Relaxed structures from a DFT study of interstitial C in AlN (P63mc)

They can include metastable forms and reference structures, such as a clean host or a free molecule. Learned potentials proposed many of the starting structures, and made any amorphous part.

A periodic cell (Al78CN78, atomic moments summing to 1.2 μB), relaxed in r2SCAN:
157
Lattice="10.8748 2.6908 4.9791 6.2141 5.3816 -9.9581 -1.5535 8.0724 9.9581" pbc="T T T"
Al 7.77 6.284 -7.473
N 4.661 6.301 -5.61
N 7.768 6.286 -5.58
N 10.852 6.263 -5.532
Al 4.617 4.508 -5.075
Al 6.213 7.171 -4.985
Al 9.312 7.175 -4.96
Al 12.421 7.185 -5.008
N 4.58 4.529 -3.219
N 7.791 4.485 -3.137
N 6.214 7.161 -3.078
N 9.307 7.171 -3.063
N 12.42 7.178 -3.099
N 15.541 7.169 -3.059
N 7.768 9.863 -3.073
N 10.876 9.865 -3.088
N 13.978 9.865 -3.103
Al 6.159 3.61 -2.809
Al 3.101 3.599 -2.51
Al 4.648 6.272 -2.511
Al 7.76 6.252 -2.478
Al 10.872 6.277 -2.498
Al 13.967 6.273 -2.518
Al 6.218 8.958 -2.488
Al 9.325 8.968 -2.494
Al 12.431 8.968 -2.506
Al 15.536 8.983 -2.52
C 5.885 3.72 -0.946
N 1.571 0.895 -0.581
N 3.006 3.593 -0.601
N 4.61 6.344 -0.603
N 7.781 6.265 -0.567
N 10.876 6.277 -0.591
N 13.957 6.264 -0.628
N 6.217 8.954 -0.588
N 9.326 8.976 -0.595
N 12.432 8.967 -0.602
N 7.765 11.65 -0.588
N 13.998 11.645 -0.598
N 4.671 11.655 -0.582
N 10.878 11.653 -0.585
Al 3.119 1.804 0.007
Al 10.936 4.485 0.007
Al 4.447 4.597 0.013
Al 3.07 7.213 0.003
Al 6.206 7.158 0.005
Al 9.334 7.197 0.001
Al 12.427 7.177 -0.009
Al 4.666 9.861 -0.001
Al 7.767 9.857 -0.004
Al 10.881 9.861 -0.002
Al 13.986 9.861 -0.01
Al 9.314 12.532 0.006
Al 12.454 12.515 0.002
Al 6.221 12.555 0.004
N 6.633 3.37 0.094
Al 8.004 4.563 0.169
N 0.012 1.803 1.9
N 3.116 1.792 1.906
N 1.547 4.485 1.906
N 4.64 4.495 1.885
N 10.91 4.485 1.91
N 3.1 7.175 1.899
N 6.218 7.164 1.904
N 9.33 7.194 1.9
N 12.416 7.18 1.888
N 4.662 9.861 1.902
N 7.769 9.858 1.892
N 10.876 9.868 1.896
N 13.975 9.872 1.889
N 9.315 12.537 1.903
N 12.44 12.541 1.905
N 6.215 12.555 1.906
N 15.541 12.552 1.904
N 7.879 4.543 2.041
Al 6.253 3.568 2.379
Al 3.104 3.584 2.503
Al 1.551 6.277 2.499
Al 4.659 6.281 2.5
Al 7.787 6.319 2.545
Al 10.874 6.284 2.491
Al 3.103 8.965 2.486
Al 6.22 8.96 2.478
Al 9.327 8.978 2.494
Al 12.427 8.97 2.484
Al 7.768 11.644 2.484
Al 4.665 11.654 2.494
Al 10.877 11.656 2.492
Al 13.99 11.653 2.494
Al 9.295 14.313 2.543
Al 12.457 14.316 2.549
Al 9.38 3.58 2.555
N 6.215 3.587 4.336
N 0.006 3.587 4.401
N 3.109 3.584 4.398
N 9.348 3.573 4.435
N 1.558 6.272 4.397
N 4.66 6.278 4.394
N 7.764 6.3 4.425
N 10.838 6.277 4.39
N 3.109 8.959 4.376
N 6.228 8.957 4.371
N 9.319 8.974 4.394
N 12.41 8.977 4.39
N 7.777 11.648 4.377
N 4.659 11.657 4.402
N 10.874 11.666 4.392
N 13.974 11.679 4.392
N 12.445 14.346 4.432
Al 7.762 4.481 4.947
Al 4.67 9.833 4.93
Al 6.24 12.567 4.935
Al 1.558 4.481 4.987
Al 4.677 4.475 4.963
Al 10.891 4.489 4.989
Al 3.108 7.172 4.987
Al 6.209 7.174 4.994
Al 9.309 7.185 5
Al 12.364 7.184 4.986
Al 1.573 9.866 4.975
Al 7.765 9.863 4.982
Al 10.863 9.875 4.985
Al 9.319 12.548 4.995
Al 12.424 12.558 4.991
Al 13.997 15.237 5.005
N 4.675 9.835 6.81
N 0.008 7.174 6.886
N 3.109 7.18 6.889
N 6.21 7.175 6.886
N 9.323 7.179 6.894
N 1.577 9.87 6.881
N 7.766 9.865 6.886
N 10.872 9.864 6.885
N 9.326 12.549 6.889
N 12.427 12.546 6.878
Al 1.559 6.276 7.472
Al 4.662 6.274 7.469
Al 7.766 6.273 7.459
Al 10.872 6.28 7.484
Al 0.029 8.967 7.478
Al 3.134 8.983 7.48
Al 6.212 8.967 7.471
Al 9.319 8.97 7.483
Al 7.767 11.66 7.473
Al 10.879 11.655 7.477
N 6.246 8.914 9.371
N 3.127 8.957 9.391
N 9.326 8.968 9.381
N 10.907 11.649 9.374
N 7.844 11.662 9.374
Al 9.326 7.172 9.96
Al 7.771 9.866 9.976
Al 10.882 9.86 9.967
Al 4.708 9.65 10.116
N 7.77 9.867 11.881
N 4.658 9.75 11.99
Al 9.331 8.964 12.454

A periodic cell (Al32CN32, atomic moments summing to 1.1 μB), relaxed in r2SCAN:
65
Lattice="7.7677 2.6908 -4.9791 -1.5535 8.0724 -4.9791 7.7677 2.6908 4.9791" pbc="T T T"
N 7.731 9.848 -8.068
N 4.63 9.858 -8.054
Al 6.186 8.966 -7.468
N 4.633 6.301 -5.569
N 7.728 6.282 -5.561
N 3.082 8.956 -5.579
N 6.18 8.966 -5.571
N 9.288 8.955 -5.586
N 10.889 11.623 -5.599
Al 7.749 4.477 -4.977
Al 3.081 7.159 -4.982
Al 6.17 7.178 -4.972
Al 10.854 9.841 -4.99
Al 4.629 9.868 -4.989
Al 7.731 9.864 -4.99
Al 12.41 12.54 -4.975
Al 9.197 7.233 -4.879
N 1.478 4.51 -3.23
N 4.66 4.487 -3.186
N 7.735 4.479 -3.085
N 3.079 7.151 -3.088
N 6.163 7.169 -3.082
N 4.634 9.864 -3.093
N 7.727 9.866 -3.094
N 10.853 9.851 -3.093
N 13.961 9.874 -3.083
N 10.848 4.415 -3.03
N 9.216 7.204 -2.987
Al 3.061 3.55 -2.931
N 12.505 7.22 -2.944
Al 10.86 6.285 -2.615
Al 6.166 3.586 -2.509
Al 9.27 3.556 -2.501
Al 1.522 6.249 -2.524
Al 4.624 6.241 -2.511
Al 7.695 6.261 -2.478
Al 3.106 8.933 -2.493
Al 6.185 8.959 -2.5
Al 9.282 8.999 -2.486
Al 12.417 9.009 -2.46
Al 10.833 11.659 -2.521
C 2.864 3.346 -1.09
N 1.52 0.863 -0.591
N 6.191 3.594 -0.591
N 9.274 3.559 -0.628
N 13.993 6.249 -0.587
N 4.652 6.27 -0.599
N 7.71 6.253 -0.602
N 10.852 6.261 -0.632
N 6.191 8.958 -0.602
N 9.291 8.998 -0.611
Al 10.858 4.428 -0.131
Al 9.268 7.185 -0.125
Al 12.432 7.178 -0.106
Al 7.767 4.476 -0.004
Al 6.195 7.185 -0.001
Al 7.73 9.845 -0.001
Al 3.08 1.669 0.061
N 3.174 3.736 0.154
Al 4.808 4.585 0.16
N 10.857 4.394 1.731
N 7.773 4.489 1.898
Al 6.251 3.57 2.52
Al 9.327 3.592 2.47
Al 7.767 6.289 2.474

A periodic cell (Al78CN78, charge -2), relaxed in r2SCAN:
157
Lattice="10.8748 2.6908 4.9791 6.2141 5.3816 -9.9581 -1.5535 8.0724 9.9581" pbc="T T T"
Al 7.739 6.277 -7.56
N 11.002 6.201 -5.854
N 7.735 6.285 -5.687
N 4.664 6.284 -5.601
Al 9.4 7.139 -5.375
Al 4.698 4.494 -4.995
Al 7.802 4.533 -4.989
Al 6.228 7.178 -5.013
Al 12.327 7.157 -4.931
N 9.953 6.945 -3.764
N 4.667 4.491 -3.095
N 7.759 4.484 -3.098
N 6.162 7.166 -3.119
N 15.581 7.176 -3.093
N 7.756 9.909 -3.125
N 10.871 9.883 -3.083
N 13.974 9.872 -3.104
N 12.546 7.167 -3.03
Al 3.117 3.591 -2.512
Al 6.223 3.589 -2.521
Al 4.636 6.289 -2.51
Al 14.044 6.27 -2.479
C 9.238 7.219 -2.468
Al 6.247 8.952 -2.51
Al 12.418 8.95 -2.494
Al 15.53 8.973 -2.524
Al 7.661 6.246 -2.389
Al 10.955 6.245 -2.443
Al 9.299 9.075 -2.382
N 1.548 0.903 -0.616
N 3.114 3.591 -0.616
N 6.213 3.581 -0.633
N 4.635 6.291 -0.611
N 14.045 6.268 -0.58
N 6.212 8.974 -0.6
N 12.435 8.976 -0.588
N 4.653 11.662 -0.613
N 7.746 11.675 -0.634
N 10.908 11.682 -0.629
N 13.991 11.668 -0.617
N 7.655 6.229 -0.483
N 11.018 6.206 -0.504
N 9.317 9.114 -0.475
Al 9.356 7.17 -0.366
Al 9.326 12.528 -0.069
Al 3.107 1.796 -0.049
Al 4.675 4.494 -0.042
Al 7.757 4.466 0.02
Al 10.906 4.454 0.006
Al 3.095 7.182 -0.014
Al 6.18 7.185 0.03
Al 12.484 7.174 0.005
Al 4.658 9.871 -0.018
Al 7.746 9.899 0.029
Al 10.897 9.901 0.023
Al 13.988 9.873 -0.024
Al 6.207 12.561 -0.037
N -0.018 1.809 1.835
N 3.111 1.792 1.847
N 1.537 4.488 1.827
N 4.678 4.489 1.847
N 9.322 7.181 1.803
N 9.329 12.511 1.801
N 7.763 4.459 1.911
N 10.872 4.46 1.902
N 3.113 7.168 1.886
N 6.189 7.191 1.92
N 12.457 7.192 1.904
N 4.665 9.87 1.886
N 7.741 9.887 1.918
N 10.896 9.889 1.913
N 13.972 9.881 1.876
N 6.227 12.554 1.852
N 12.432 12.57 1.882
N 15.547 12.551 1.881
Al 9.381 14.316 2.306
Al 3.104 3.617 2.386
Al 7.791 6.289 2.409
Al 10.854 6.294 2.39
Al 9.322 8.953 2.406
Al 6.208 3.567 2.479
Al 9.317 3.575 2.479
Al 1.557 6.265 2.457
Al 4.662 6.264 2.49
Al 3.123 8.96 2.479
Al 6.212 8.976 2.496
Al 12.43 8.982 2.477
Al 4.69 11.665 2.477
Al 7.783 11.679 2.478
Al 10.873 11.675 2.492
Al 13.984 11.67 2.474
Al 12.419 14.361 2.492
N 3.082 3.623 4.247
N -0.001 3.592 4.348
N 7.767 6.271 4.34
N 10.867 6.285 4.321
N 9.319 8.974 4.341
N 6.191 3.567 4.377
N 9.31 3.58 4.373
N 1.56 6.27 4.356
N 4.658 6.251 4.384
N 3.127 8.961 4.379
N 6.219 8.973 4.387
N 12.426 8.981 4.37
N 4.696 11.669 4.376
N 7.782 11.688 4.374
N 10.87 11.67 4.388
N 13.977 11.668 4.376
N 12.414 14.364 4.39
Al 1.567 4.469 4.94
Al 7.744 4.476 4.947
Al 10.857 4.501 4.919
Al 6.219 7.162 4.939
Al 9.315 7.179 4.92
Al 12.412 7.18 4.913
Al 7.782 9.888 4.947
Al 10.863 9.876 4.947
Al 4.624 4.425 4.981
Al 3.115 7.161 4.957
Al 1.57 9.859 4.967
Al 4.674 9.875 4.964
Al 9.312 12.636 4.994
Al 12.417 12.572 4.971
Al 13.967 15.245 4.969
N 6.226 7.184 6.84
N 9.318 7.183 6.835
N -0.009 7.18 6.854
N 3.109 7.179 6.859
N 10.889 9.846 6.852
N 1.558 9.864 6.869
N 4.662 9.864 6.86
N 7.776 9.884 6.851
N 9.378 12.498 6.9
N 12.457 12.546 6.877
Al 1.541 6.29 7.434
Al 4.681 6.284 7.436
Al 7.771 6.28 7.435
Al 10.87 6.284 7.423
Al -0.003 8.969 7.446
Al 3.113 8.967 7.442
Al 6.234 8.975 7.424
Al 9.323 8.976 7.435
Al 10.905 11.632 7.463
Al 7.786 11.695 7.457
N 3.112 8.963 9.34
N 6.236 8.97 9.319
N 9.327 8.966 9.342
N 10.91 11.627 9.365
N 7.771 11.662 9.365
Al 6.227 7.19 9.937
Al 9.331 7.173 9.938
Al 10.888 9.848 9.936
Al 4.684 9.869 9.889
Al 7.775 9.868 9.936
N 4.701 9.881 11.757
N 7.77 9.855 11.838
Al 9.32 8.962 12.427

A periodic cell (Al32CN32, charge -2), relaxed in r2SCAN:
65
Lattice="7.7677 2.6908 -4.9791 -1.5535 8.0724 -4.9791 7.7677 2.6908 4.9791" pbc="T T T"
N 4.68 9.839 -8.102
N 7.693 9.758 -8.057
Al 6.186 8.91 -7.468
N 3.155 8.909 -5.737
N 4.697 6.28 -5.586
N 7.774 6.251 -5.565
N 6.198 8.914 -5.571
N 9.327 8.946 -5.595
N 10.952 11.569 -5.56
Al 7.801 4.444 -5.008
Al 6.23 7.149 -4.965
Al -0.004 7.216 -4.967
Al 3.12 7.176 -4.983
Al 9.347 7.15 -5.012
Al 4.628 9.814 -4.997
Al 7.754 9.807 -4.998
Al 10.888 9.813 -4.998
Al 12.446 12.524 -5.011
Al 4.714 4.52 -4.922
N 4.738 4.441 -3.053
N 7.783 4.447 -3.101
N 3.211 7.017 -3.094
N 6.259 7.134 -3.069
N 9.315 7.242 -3.107
N 12.429 7.194 -3.09
N 4.69 9.825 -3.091
N 7.758 9.832 -3.119
N 10.876 9.823 -3.111
N 13.975 9.83 -3.098
N 1.507 4.481 -3.047
Al 3.112 3.573 -2.608
Al 10.867 11.645 -2.621
Al 6.254 3.535 -2.491
Al 9.347 3.531 -2.478
Al 4.729 6.205 -2.467
Al 7.839 6.236 -2.499
Al 1.555 6.297 -2.514
Al 3.15 8.858 -2.506
Al 6.239 8.939 -2.496
Al 9.298 9.008 -2.495
Al 12.441 8.973 -2.5
Al 10.861 6.551 -2.305
N 10.764 4.839 -2.168
N 1.5 0.86 -0.766
N 3.105 3.576 -0.689
N 6.2 3.541 -0.594
N 4.69 6.226 -0.582
N 7.788 6.258 -0.597
N 13.979 6.259 -0.603
N 6.238 8.939 -0.607
N 9.305 9.004 -0.591
N 9.232 3.485 -0.54
N 10.874 6.501 -0.387
Al 10.863 4.528 -0.301
Al 3.109 1.731 -0.199
Al 4.639 4.426 -0.013
Al 7.748 4.448 -0.012
Al 6.226 7.151 -0.012
Al 9.277 7.234 0.064
C 3.163 1.291 1.582
N 10.868 4.473 1.77
N 7.718 4.481 1.869
Al 9.305 3.577 2.345
Al 6.185 3.547 2.478
Al 7.752 6.254 2.494

A periodic cell (Al78CN78, charge +1, atomic moments summing to 0.6 μB), relaxed in r2SCAN:
157
Lattice="10.8748 2.6908 4.9791 6.2141 5.3816 -9.9581 -1.5535 8.0724 9.9581" pbc="T T T"
Al 7.738 6.266 -7.512
N 10.968 6.226 -5.692
N 4.656 6.277 -5.571
N 7.75 6.274 -5.609
Al 9.382 7.142 -5.386
Al 4.663 4.489 -4.971
Al 7.77 4.498 -4.976
Al 6.206 7.177 -4.984
Al 12.458 7.16 -5.007
C 9.667 6.982 -3.423
N 4.655 4.486 -3.068
N 7.761 4.505 -3.065
N 6.128 7.181 -3.081
N 12.517 7.175 -3.095
N 15.572 7.18 -3.077
N 7.721 9.936 -3.081
N 10.855 9.861 -3.064
N 13.973 9.867 -3.076
N 8.878 7.429 -2.564
Al 3.103 3.583 -2.476
Al 6.2 3.566 -2.488
Al 4.592 6.28 -2.481
Al 14.052 6.272 -2.483
Al 6.195 8.98 -2.478
Al 12.431 8.966 -2.479
Al 15.532 8.974 -2.491
Al 11.151 6.127 -2.434
Al 7.481 6.186 -2.331
Al 9.26 9.263 -2.332
N 1.552 0.907 -0.573
N 3.109 3.585 -0.574
N 6.216 3.588 -0.595
N 4.647 6.282 -0.583
N 10.885 6.277 -0.594
N 13.987 6.279 -0.585
N 6.217 8.968 -0.577
N 12.423 8.968 -0.584
N 4.669 11.66 -0.59
N 7.759 11.668 -0.592
N 10.89 11.663 -0.596
N 13.987 11.66 -0.588
N 7.701 6.248 -0.49
N 9.316 9.046 -0.492
Al 3.11 1.793 0.009
Al 4.666 4.488 -0.001
Al 7.762 4.454 0.05
Al 10.874 4.477 0.021
Al 3.097 7.175 0.014
Al 9.3 7.19 -0.035
Al 12.44 7.184 0.023
Al 4.658 9.87 0.007
Al 10.9 9.89 0.046
Al 13.979 9.869 -0.001
Al 9.326 12.542 -0.016
Al 6.211 12.562 -0.002
Al 6.172 7.191 0.061
Al 7.734 9.896 0.059
N -0.01 1.804 1.892
N 3.117 1.788 1.935
N 1.548 4.483 1.893
N 4.674 4.492 1.895
N 7.767 4.475 1.932
N 10.868 4.493 1.91
N 3.11 7.171 1.913
N 6.202 7.186 1.941
N 9.317 7.179 1.88
N 12.43 7.176 1.912
N 4.661 9.868 1.909
N 7.752 9.875 1.938
N 10.878 9.868 1.926
N 13.95 9.874 1.897
N 9.331 12.526 1.872
N 6.222 12.551 1.893
N 12.429 12.561 1.897
N 15.527 12.564 1.903
Al 3.111 3.619 2.446
Al 9.381 14.318 2.401
Al 6.214 3.582 2.5
Al 9.322 3.584 2.505
Al 1.558 6.269 2.493
Al 4.659 6.277 2.512
Al 7.769 6.281 2.49
Al 10.864 6.288 2.489
Al 3.118 8.963 2.5
Al 6.206 8.976 2.521
Al 9.316 8.969 2.489
Al 12.418 8.969 2.505
Al 4.679 11.657 2.5
Al 7.774 11.669 2.502
Al 10.886 11.658 2.497
Al 13.976 11.664 2.494
Al 12.443 14.352 2.486
N 3.106 3.606 4.35
N 0.003 3.587 4.396
N 6.206 3.58 4.402
N 9.321 3.586 4.399
N 1.554 6.282 4.392
N 4.658 6.272 4.41
N 7.77 6.278 4.391
N 10.869 6.286 4.386
N 3.108 8.969 4.399
N 6.213 8.974 4.412
N 9.317 8.968 4.392
N 12.431 8.964 4.396
N 10.896 11.644 4.392
N 4.667 11.665 4.404
N 7.771 11.675 4.403
N 13.989 11.654 4.394
N 12.457 14.344 4.385
Al 1.55 4.49 4.975
Al 4.654 4.478 4.983
Al 7.766 4.485 4.98
Al 10.865 4.497 4.975
Al 3.105 7.177 4.987
Al 6.219 7.174 4.979
Al 9.317 7.177 4.985
Al 12.422 7.175 4.975
Al 1.556 9.866 4.988
Al 4.66 9.867 4.987
Al 7.771 9.873 4.983
Al 10.876 9.853 4.978
Al 9.349 12.544 4.955
Al 12.441 12.553 4.98
Al 13.997 15.248 4.982
N -0.022 7.208 6.879
N 3.106 7.178 6.891
N 6.224 7.179 6.876
N 9.319 7.176 6.884
N 10.884 9.841 6.878
N 1.553 9.867 6.888
N 4.66 9.859 6.886
N 7.769 9.878 6.883
N 9.364 12.492 6.866
N 12.441 12.552 6.885
Al 1.518 6.338 7.471
Al 4.681 6.303 7.468
Al 7.771 6.279 7.471
Al 10.872 6.282 7.471
Al -0.008 8.99 7.482
Al 3.105 8.972 7.479
Al 6.224 8.971 7.466
Al 9.32 8.967 7.47
Al 10.914 11.609 7.473
Al 7.773 11.664 7.481
N 3.109 8.967 9.383
N 6.225 8.971 9.362
N 9.324 8.971 9.369
N 7.767 11.668 9.377
N 10.877 11.663 9.37
Al 4.675 9.868 9.94
Al 6.225 7.182 9.958
Al 9.322 7.178 9.962
Al 7.774 9.868 9.959
Al 10.873 9.868 9.961
N 4.692 9.876 11.827
N 7.773 9.871 11.856
Al 9.317 8.975 12.45

A periodic cell (Al32CN32, charge +1, atomic moments summing to 0.6 μB), relaxed in r2SCAN:
65
Lattice="7.7677 2.6908 -4.9791 -1.5535 8.0724 -4.9791 7.7677 2.6908 4.9791" pbc="T T T"
N 4.665 9.848 -8.059
N 7.77 9.88 -8.063
Al 6.243 8.95 -7.469
Al 3.058 9.212 -7.4
N 7.814 6.273 -5.566
N 3.116 8.969 -5.569
N 6.232 8.954 -5.582
N 9.325 8.96 -5.613
N 10.891 11.695 -5.623
N 4.727 6.254 -5.506
Al 10.903 9.882 -5.267
Al 4.694 4.444 -4.96
Al 7.797 4.48 -4.984
Al -0.006 7.187 -4.965
Al 3.137 7.165 -4.989
Al 6.278 7.184 -4.955
Al 9.352 7.187 -4.981
Al 4.695 9.859 -4.985
Al 7.774 9.865 -4.984
Al 12.441 12.546 -4.987
C 11.408 9.756 -3.23
N 10.231 10.174 -3.239
N 1.602 4.51 -3.098
N 4.699 4.458 -3.078
N 7.795 4.478 -3.088
N 10.87 4.504 -3.086
N 12.493 7.134 -3.084
N 3.128 7.179 -3.077
N 6.252 7.168 -3.075
N 9.338 7.2 -3.077
N 4.654 9.845 -3.103
N 7.645 9.864 -3.083
N 14.126 9.855 -3.078
Al 0.11 3.581 -2.484
Al 3.12 3.646 -2.478
Al 6.262 3.592 -2.489
Al 9.339 3.59 -2.483
Al 1.549 6.284 -2.529
Al 4.706 6.255 -2.546
Al 7.792 6.253 -2.49
Al 10.902 6.296 -2.49
Al 6.158 8.944 -2.478
Al 3.102 8.997 -2.535
Al 12.789 8.807 -2.358
Al 9.072 8.91 -2.411
N 4.714 6.248 -0.659
N 1.577 0.892 -0.601
N 3.138 3.597 -0.582
N 6.249 3.573 -0.598
N 9.348 3.583 -0.585
N 7.806 6.268 -0.599
N 10.904 6.286 -0.601
N 14.017 6.265 -0.595
N 6.221 8.951 -0.578
N 9.329 8.971 -0.579
Al 3.102 1.805 0.011
Al 4.702 4.477 -0.011
Al 7.796 4.479 0.001
Al 10.888 4.493 -0.01
Al 6.249 7.155 -0.001
Al 9.352 7.163 -0.002
N 7.784 4.488 1.9
N 10.834 4.571 1.896
Al 6.269 3.534 2.486
Al 9.32 3.585 2.484

A periodic cell (Al32CN32, charge +1, atomic moments summing to 0.6 μB), relaxed in r2SCAN:
65
Lattice="7.7677 2.6908 -4.9791 -1.5535 8.0724 -4.9791 7.7677 2.6908 4.9791" pbc="T T T"
N 4.637 9.805 -8.045
N 7.831 9.801 -8.04
Al 6.232 8.972 -7.453
Al 3.105 8.924 -7.432
N 7.782 6.384 -5.663
N 6.227 8.999 -5.556
N 9.348 8.98 -5.554
N 10.899 11.663 -5.551
N 4.684 6.284 -5.539
N 3.118 8.964 -5.536
Al 7.756 4.566 -5.324
Al 4.684 4.49 -4.954
Al 0.025 7.186 -4.959
Al 6.224 7.207 -4.977
Al 9.334 7.192 -4.973
Al 10.896 9.874 -4.96
Al 12.443 12.564 -4.963
Al 3.125 7.172 -4.947
Al 4.67 9.846 -4.93
Al 7.791 9.836 -4.92
N 7.536 4.983 -3.464
N 1.586 4.473 -3.096
N 3.131 7.174 -3.053
N 9.355 7.213 -3.066
N 12.417 7.193 -3.052
N 6.186 7.271 -3.065
N 4.675 9.885 -3.055
N 10.893 9.86 -3.063
N 13.976 9.88 -3.086
N 4.655 4.473 -3.043
N 10.924 4.476 -3.044
N 7.79 9.862 -3.037
C 7.845 4.008 -2.743
Al 3.095 3.582 -2.458
Al 1.612 6.23 -2.472
Al 4.686 6.283 -2.47
Al 10.887 6.276 -2.458
Al 3.166 8.965 -2.463
Al 9.362 8.996 -2.463
Al 12.443 8.977 -2.463
Al 7.763 6.553 -2.438
Al 6.213 9.031 -2.447
Al 6.006 3.417 -2.342
Al 9.613 3.405 -2.305
N 1.561 0.911 -0.585
N 3.11 3.586 -0.56
N 4.675 6.281 -0.577
N 7.781 6.275 -0.588
N 10.9 6.276 -0.567
N 13.978 6.273 -0.613
N 6.236 8.987 -0.558
N 9.342 8.973 -0.574
N 6.191 3.583 -0.495
N 9.387 3.572 -0.464
Al 3.114 1.793 0.03
Al 4.638 4.509 0.047
Al 7.787 4.473 0.03
Al 6.207 7.19 0.015
Al 9.358 7.18 0.006
Al 10.932 4.503 0.064
N 10.909 4.488 1.947
N 7.777 4.499 1.951
Al 7.776 6.337 2.432
Al 6.187 3.593 2.47
Al 9.358 3.585 2.482

A periodic cell (Al32CN32, charge +4), relaxed in HSE06:
65
Lattice="7.7677 2.6908 -4.9791 -1.5535 8.0724 -4.9791 7.7677 2.6908 4.9791" pbc="T T T"
N 4.683 9.861 -8.054
Al 3.08 9.05 -7.504
N 8.029 9.604 -7.484
Al 6.129 8.92 -7.357
C 8.787 8.687 -6.714
N 4.698 6.252 -5.634
N 3.087 9.042 -5.633
N 10.815 11.644 -5.562
N 6.146 8.968 -5.458
N 7.742 6.234 -5.443
N 9.126 8.883 -5.427
Al 3.316 7.314 -5.138
Al 4.644 4.482 -4.965
Al 4.597 9.928 -4.955
Al 10.879 9.899 -4.973
Al 12.391 12.553 -4.973
Al 7.733 4.417 -4.921
Al 6.188 7.148 -4.938
Al 9.291 7.03 -4.801
Al 7.599 9.942 -4.805
Al 1.613 6.343 -3.673
N 3.151 7.219 -3.26
N 10.825 4.403 -3.058
N 4.607 4.489 -3.058
N 6.156 7.131 -3.074
N 12.432 7.178 -3.081
N 4.596 9.896 -3.068
N 10.85 9.902 -3.09
N 13.965 9.889 -3.066
N 7.79 4.374 -3.029
N 9.294 7.151 -2.855
N 7.719 9.892 -2.858
Al 9.361 9.014 -2.568
Al 6.179 3.569 -2.464
N 1.443 4.887 -2.505
Al 7.627 6.165 -2.514
Al 10.978 6.188 -2.53
Al 4.595 6.267 -2.496
Al 3.075 8.946 -2.49
Al 6.051 8.894 -2.529
Al 12.426 8.953 -2.528
Al -0.11 3.606 -2.356
Al 9.337 3.556 -2.315
Al 3.104 3.671 -2.325
Al 9.292 7.091 -0.755
Al 7.65 9.9 -0.757
N 1.532 0.926 -0.605
N 6.191 3.618 -0.574
N 4.591 6.284 -0.593
N 7.691 6.274 -0.615
N 10.889 6.267 -0.623
N 13.955 6.262 -0.56
N 6.135 8.937 -0.626
N 9.317 8.987 -0.54
N 3.081 3.576 -0.45
N 9.282 3.611 -0.437
Al 3.084 1.755 0.031
Al 4.654 4.498 0.024
Al 7.706 4.527 0.047
Al 10.856 4.523 0.046
Al 6.17 7.181 0.01
N 7.734 4.576 1.937
N 10.841 4.619 1.931
Al 6.201 3.604 2.529
Al 9.298 3.758 2.472

A periodic cell (Al32CN32, charge +3, net moment 1 μB), relaxed in HSE06:
65
Lattice="7.7677 2.6908 -4.9791 -1.5535 8.0724 -4.9791 7.7677 2.6908 4.9791" pbc="T T T"
C 6.217 10.762 -8.399
N 4.964 10.038 -8.121
N 7.476 10.036 -8.119
Al 6.218 8.786 -7.337
N 4.651 6.284 -5.566
N 7.766 6.257 -5.552
N 3.132 8.984 -5.588
N 9.306 8.979 -5.587
N 10.892 11.673 -5.553
N 6.222 8.947 -5.517
Al 7.774 4.445 -5.124
Al 12.466 12.572 -5.124
Al 6.208 7.13 -4.96
Al 3.105 7.177 -4.988
Al 9.312 7.167 -4.986
Al 4.664 9.865 -4.952
Al 10.878 9.88 -4.986
Al 7.777 9.861 -4.948
N 7.771 4.137 -3.142
N 1.512 4.505 -3.086
N 4.612 4.513 -3.091
N 10.913 4.509 -3.09
N 6.21 7.131 -3.08
N 3.069 7.202 -3.086
N 9.318 7.157 -3.085
N 12.416 7.183 -3.081
N 13.98 9.821 -3.09
N 4.671 9.861 -3.074
N 7.786 9.856 -3.069
N 10.89 9.879 -3.085
Al 3.076 3.605 -2.482
Al 1.636 6.231 -2.458
Al 4.631 6.298 -2.482
Al 10.892 6.297 -2.478
Al 7.769 6.389 -2.451
Al 12.421 8.946 -2.478
Al 3.129 8.986 -2.481
Al 6.221 8.954 -2.527
Al 9.335 8.962 -2.489
Al 10.781 11.604 -2.452
Al 6.052 3.682 -2.363
Al 9.482 3.677 -2.358
N 1.593 0.908 -0.642
N 3.098 3.602 -0.595
N 4.644 6.28 -0.595
N 7.767 6.25 -0.609
N 10.865 6.284 -0.587
N 13.96 6.292 -0.639
N 6.225 8.93 -0.642
N 9.315 8.973 -0.582
N 6.201 3.596 -0.544
N 9.345 3.593 -0.538
Al 7.748 9.878 -0.146
Al 3.115 1.815 -0.018
Al 4.627 4.505 0.025
Al 7.771 4.483 0.027
Al 10.911 4.514 0.019
Al 6.2 7.159 -0.018
Al 9.319 7.176 -0.009
Al 12.418 7.182 -0.023
N 7.779 4.479 1.905
N 10.912 4.512 1.899
Al 6.203 3.595 2.453
Al 9.338 3.59 2.452
Al 7.765 6.252 2.498
